Orthorhombic Nb3HfN4 from first principles

This crystal was built from Nb3VN4 (Imm2; itself made from NbN by substitution) by replacing V by Hf.

How was it computed?
Structure relaxed by PBEsol in a DFT program. Relaxed separately: the machine-learned potential PET-OMat-S.

Computing times, on virtual CPUs of a shared Intel Xeon (Granite Rapids) server
Method | k-points | One run
PBEsol | 11×11×11 | 2.8 min on 2 CPUs
r2SCAN | 11×11×11 | 2.1 min on 2 CPUs
PET-OMat-S | n/a | under 1 s on 1 CPU
One run is the wall time to compute the 8-atom cell from scratch, at fixed geometry with those k-points, plus any analysis of its bands, orbitals and charges, which differs between methods.

The density of states is a broadened average over interpolated bands, and can be 20% or more from the value at the Fermi level itself.

Where are the atoms?
The crystal is orthorhombic (Imm2). Its primitive cell in fractional coordinates:
a, b, c = 6.447, 6.447, 6.447 Å; α, β, γ = 153.44°, 54.75°, 133.05°
N 0.7062 0.3325 0.3736
N 0.2053 0.3341 0.8712
N 0.463 0.3341 0.1288
N 0.9589 0.3325 0.6264
Hf 0.1675 0.6675 0.5
Nb 0.6667 0.6667 0
Nb 0.4171 0.6662 0.7509
Nb 0.9154 0.6662 0.2491

What is known of its stability?
At 0 K, PET-OMat-S finds no imaginary vibration in a supercell of 64 atoms.

What does the calculation predict?
Property | Method and value
Formation energy (eV/atom) | PBEsol gives −1.366, PET-OMat-S gives −1.244
Volume per atom (Å³) | PBEsol gives 10.89, PET-OMat-S gives 11.29
Bulk modulus (GPa) | PET-OMat-S gives 297
Density of states at E_F (states/eV per atom) | PBEsol gives 0.42

It has no band gap in PBEsol, and the states at the Fermi level are mainly Nb d and Hf d.